Relaxed structures: MgZn5O6

A uniaxial stress strained MgZn5O6 along [001]. Positive strain is tensile. The atoms and the rest of the lattice relaxed, so that the only stress is the imposed one.

MgZn5O6 (C222), relaxed in PBEsol (VASP):
{"group": "C222", "cell": {"a": 4.558, "b": 13.678, "c": 4.559}, "sites": [["Mg", "2a", 0, 0, 0], ["O", "4k", 0.25, 0.25, 0.2497], ["O", "8l", 0.249, 0.083, 0.7509], ["Zn", "2c", 0, 0.5, 0.5], ["Zn", "4g", 0, 0.3335, 0], ["Zn", "4h", 0, 0.1667, 0.5]]}

MgZn5O6 (C222), -3% uniaxial strain along [001], relaxed in PBEsol (VASP):
{"group": "C222", "cell": {"a": 4.618, "b": 13.858, "c": 4.422}, "sites": [["Mg", "2a", 0, 0, 0], ["O", "4k", 0.25, 0.25, 0.2495], ["O", "8l", 0.2489, 0.083, 0.7508], ["Zn", "2c", 0, 0.5, 0.5], ["Zn", "4g", 0, 0.3336, 0], ["Zn", "4h", 0, 0.1668, 0.5]]}

MgZn5O6 (C222), -1.5% uniaxial strain along [001], relaxed in PBEsol (VASP):
{"group": "C222", "cell": {"a": 4.588, "b": 13.768, "c": 4.49}, "sites": [["Mg", "2a", 0, 0, 0], ["O", "4k", 0.25, 0.25, 0.2496], ["O", "8l", 0.2489, 0.083, 0.7509], ["Zn", "2c", 0, 0.5, 0.5], ["Zn", "4g", 0, 0.3335, 0], ["Zn", "4h", 0, 0.1668, 0.5]]}

MgZn5O6 (C222), +1.5% uniaxial strain along [001], relaxed in PBEsol (VASP):
{"group": "C222", "cell": {"a": 4.529, "b": 13.589, "c": 4.627}, "sites": [["Mg", "2a", 0, 0, 0], ["O", "4k", 0.25, 0.25, 0.2498], ["O", "8l", 0.249, 0.083, 0.7509], ["Zn", "2c", 0, 0.5, 0.5], ["Zn", "4g", 0, 0.3334, 0], ["Zn", "4h", 0, 0.1666, 0.5]]}

MgZn5O6 (C222), +3% uniaxial strain along [001], relaxed in PBEsol (VASP):
{"group": "C222", "cell": {"a": 4.5, "b": 13.501, "c": 4.696}, "sites": [["Mg", "2a", 0, 0, 0], ["O", "4k", 0.25, 0.25, 0.2499], ["O", "8l", 0.2491, 0.083, 0.751], ["Zn", "2c", 0, 0.5, 0.5], ["Zn", "4g", 0, 0.3333, 0], ["Zn", "4h", 0, 0.1666, 0.5]]}

MgZn5O6 (C222), +3% uniaxial strain along [001], other dimensions held, relaxed in PBEsol (VASP):
{"group": "C222", "cell": {"a": 4.558, "b": 13.678, "c": 4.696}, "sites": [["Mg", "2a", 0, 0, 0], ["O", "4k", 0.25, 0.25, 0.2498], ["O", "8l", 0.2492, 0.0831, 0.7507], ["Zn", "2c", 0, 0.5, 0.5], ["Zn", "4g", 0, 0.3333, 0], ["Zn", "4h", 0, 0.1667, 0.5]]}
